Relaxed structures: PdIn2

In PdIn2, every Pd atom was replaced by Ag, Ir or Au. Each began in the structure of PdIn2, and the atoms and the lattice relaxed within its symmetry.

PdIn2 (P4/mmm), relaxed in PBEsol (our DFT code):
{"group": "P4/mmm", "cell": {"a": 3.166, "c": 6.216}, "sites": [["In", "2h", 0.5, 0.5, 0.2716], ["Pd", "1a", 0, 0, 0]]}

PdIn2 (P4/mmm), relaxed in AM05 (VASP):
{"group": "P4/mmm", "cell": {"a": 3.167, "c": 6.221}, "sites": [["In", "2h", 0.5, 0.5, 0.2714], ["Pd", "1a", 0, 0, 0]]}

PdIn2 (P4/mmm), relaxed in r2SCAN-L (VASP):
{"group": "P4/mmm", "cell": {"a": 3.226, "c": 6.275}, "sites": [["In", "2h", 0.5, 0.5, 0.2701], ["Pd", "1a", 0, 0, 0]]}

PdIn2 (P4/mmm), relaxed in LAK (VASP):
{"group": "P4/mmm", "cell": {"a": 3.303, "c": 6.379}, "sites": [["In", "2h", 0.5, 0.5, 0.2675], ["Pd", "1a", 0, 0, 0]]}

AgIn2 (P4/mmm), relaxed in r2SCAN (our DFT code):
{"group": "P4/mmm", "cell": {"a": 3.22, "c": 6.636}, "sites": [["Ag", "1a", 0, 0, 0], ["In", "2h", 0.5, 0.5, 0.2831]]}

AgIn2 (P4/mmm), relaxed in PBEsol (our DFT code):
{"group": "P4/mmm", "cell": {"a": 3.189, "c": 6.578}, "sites": [["Ag", "1a", 0, 0, 0], ["In", "2h", 0.5, 0.5, 0.2829]]}

AgIn2 (P4/mmm), relaxed in AM05 (VASP):
{"group": "P4/mmm", "cell": {"a": 3.191, "c": 6.588}, "sites": [["Ag", "1a", 0, 0, 0], ["In", "2h", 0.5, 0.5, 0.2829]]}

AgIn2 (P4/mmm), relaxed in r2SCAN-L (VASP):
{"group": "P4/mmm", "cell": {"a": 3.248, "c": 6.714}, "sites": [["Ag", "1a", 0, 0, 0], ["In", "2h", 0.5, 0.5, 0.2834]]}

AgIn2 (P4/mmm), relaxed in LAK (VASP):
{"group": "P4/mmm", "cell": {"a": 3.335, "c": 6.876}, "sites": [["Ag", "1a", 0, 0, 0], ["In", "2h", 0.5, 0.5, 0.2823]]}

IrIn2 (P4/mmm), relaxed in PBEsol (our DFT code):
{"group": "P4/mmm", "cell": {"a": 3.086, "c": 6.295}, "sites": [["In", "2h", 0.5, 0.5, 0.2747], ["Ir", "1a", 0, 0, 0]]}

IrIn2 (P4/mmm), relaxed in AM05 (VASP):
{"group": "P4/mmm", "cell": {"a": 3.084, "c": 6.294}, "sites": [["In", "2h", 0.5, 0.5, 0.2745], ["Ir", "1a", 0, 0, 0]]}

IrIn2 (P4/mmm), relaxed in r2SCAN-L (VASP):
{"group": "P4/mmm", "cell": {"a": 3.143, "c": 6.322}, "sites": [["In", "2h", 0.5, 0.5, 0.2732], ["Ir", "1a", 0, 0, 0]]}

IrIn2 (P4/mmm), relaxed in LAK (VASP):
{"group": "P4/mmm", "cell": {"a": 3.194, "c": 6.366}, "sites": [["In", "2h", 0.5, 0.5, 0.27], ["Ir", "1a", 0, 0, 0]]}

AuIn2 (P4/mmm), relaxed in r2SCAN (our DFT code):
{"group": "P4/mmm", "cell": {"a": 3.303, "c": 6.372}, "sites": [["Au", "1a", 0, 0, 0], ["In", "2h", 0.5, 0.5, 0.2747]]}

AuIn2 (P4/mmm), relaxed in PBEsol (our DFT code):
{"group": "P4/mmm", "cell": {"a": 3.263, "c": 6.367}, "sites": [["Au", "1a", 0, 0, 0], ["In", "2h", 0.5, 0.5, 0.2764]]}

AuIn2 (P4/mmm), relaxed in AM05 (VASP):
{"group": "P4/mmm", "cell": {"a": 3.263, "c": 6.371}, "sites": [["Au", "1a", 0, 0, 0], ["In", "2h", 0.5, 0.5, 0.2761]]}

AuIn2 (P4/mmm), relaxed in r2SCAN-L (VASP):
{"group": "P4/mmm", "cell": {"a": 3.352, "c": 6.428}, "sites": [["Au", "1a", 0, 0, 0], ["In", "2h", 0.5, 0.5, 0.274]]}

AuIn2 (P4/mmm), relaxed in LAK (VASP):
{"group": "P4/mmm", "cell": {"a": 3.506, "c": 6.439}, "sites": [["Au", "1a", 0, 0, 0], ["In", "2h", 0.5, 0.5, 0.2659]]}

AuIn2 (P4/mmm), held on the lattice of PdIn2, relaxed in r2SCAN (our DFT code):
{"group": "P4/mmm", "cell": {"a": 3.201, "c": 6.23}, "sites": [["Au", "1a", 0, 0, 0], ["In", "2h", 0.5, 0.5, 0.2794]]}

AuIn2 (P4/mmm), held on the lattice of PdIn2, relaxed in PBEsol (our DFT code):
{"group": "P4/mmm", "cell": {"a": 3.166, "c": 6.216}, "sites": [["Au", "1a", 0, 0, 0], ["In", "2h", 0.5, 0.5, 0.2808]]}

AuIn2 (P4/mmm), held on the lattice of PdIn2, relaxed in AM05 (VASP):
{"group": "P4/mmm", "cell": {"a": 3.167, "c": 6.221}, "sites": [["Au", "1a", 0, 0, 0], ["In", "2h", 0.5, 0.5, 0.2806]]}

AuIn2 (P4/mmm), held on the lattice of PdIn2, relaxed in r2SCAN-L (VASP):
{"group": "P4/mmm", "cell": {"a": 3.227, "c": 6.274}, "sites": [["Au", "1a", 0, 0, 0], ["In", "2h", 0.5, 0.5, 0.2797]]}

AuIn2 (P4/mmm), held on the lattice of PdIn2, relaxed in LAK (VASP):
{"group": "P4/mmm", "cell": {"a": 3.302, "c": 6.382}, "sites": [["Au", "1a", 0, 0, 0], ["In", "2h", 0.5, 0.5, 0.2774]]}
